Relaxed structures: CdSnTe2

One point defect at a time was put into CdSnTe2: Cd-on-Te antisite (site 2 of 4); Sn-on-Te antisite (site 4 of 4). The perfect cell has 24 atoms. Its lattice was held, and the atoms relaxed.

CdSnTe2 (P2/m), relaxed in PBE (VASP):
{"group": "P2/m", "cell": {"a": 6.262, "b": 6.262, "c": 9.882, "beta": 108.47}, "sites": [["Cd", "1a", 0, 0, 0], ["Cd", "2n", 0.1638, 0.5, 0.3283], ["Sn", "1e", 0.5, 0.5, 0], ["Sn", "2m", 0.3319, 0, 0.664], ["Te", "1b", 0, 0.5, 0], ["Te", "1d", 0.5, 0, 0], ["Te", "2m", 0.1635, 0, 0.3255], ["Te", "2n", 0.3299, 0.5, 0.6589]]}

A neutral Cd-on-Te antisite (site 2 of 4) in CdSnTe2 (P2/m), 24-atom cell, relaxed in PBE (VASP):
24
Lattice="0 6.262 6.2624 0 6.262 -6.2624 -9.3726 0 3.1312" pbc="T T T"
Cd -6.382 6.262 -3.124
Sn -3.188 6.262 -3.131
Te -0.139 6.262 -3.084
Sn -9.365 3.129 0
Te -6.183 3.132 0.002
Cd -3.054 3.124 0.006
Sn -6.196 6.262 -0.01
Te -3.141 6.262 -0.007
Te -6.183 9.392 0.002
Cd -3.054 9.4 0.006
Te -9.354 3.137 3.132
Te -3.173 3.128 3.126
Cd -6.266 3.198 3.136
Cd -9.356 6.262 3.135
Te -6.286 6.262 3.135
Sn -3.104 6.262 3.128
Cd -6.266 9.326 3.136
Te -9.354 9.387 3.132
Te -3.173 9.396 3.126
Te -9.332 6.262 6.218
Te -3.067 6.262 6.231
Cd -0.041 6.262 6.247
Sn -9.365 3.133 6.263
Sn -6.195 6.262 6.296

A neutral Sn-on-Te antisite (site 4 of 4) in CdSnTe2 (P2/m), 24-atom cell, relaxed in PBE (VASP):
24
Lattice="0 6.262 6.2624 0 6.262 -6.2624 -9.3726 0 3.1312" pbc="T T T"
Sn -0.022 3.173 -3.136
Te -6.185 6.267 -3.08
Sn -3.11 6.266 -3.113
Sn -0.021 9.36 -3.136
Cd -0.038 6.267 -0.306
Sn -9.361 6.267 -0.244
Te -6.209 3.137 0.05
Cd -3.089 3.127 0.043
Te -3.149 6.265 0.011
Te -6.209 9.397 0.049
Cd -3.089 9.404 0.041
Te -0.019 3.294 0.075
Sn -6.266 6.268 0.053
Te -0.019 9.241 0.075
Cd -6.317 3.138 3.172
Te -3.199 3.133 3.178
Te -6.326 6.268 3.173
Sn -3.201 6.266 3.164
Cd -6.316 9.395 3.172
Te -3.198 9.402 3.175
Te -0.029 6.267 3.307
Sn -6.204 6.267 6.293
Te -3.132 6.268 6.283
Cd -9.364 6.267 9.375
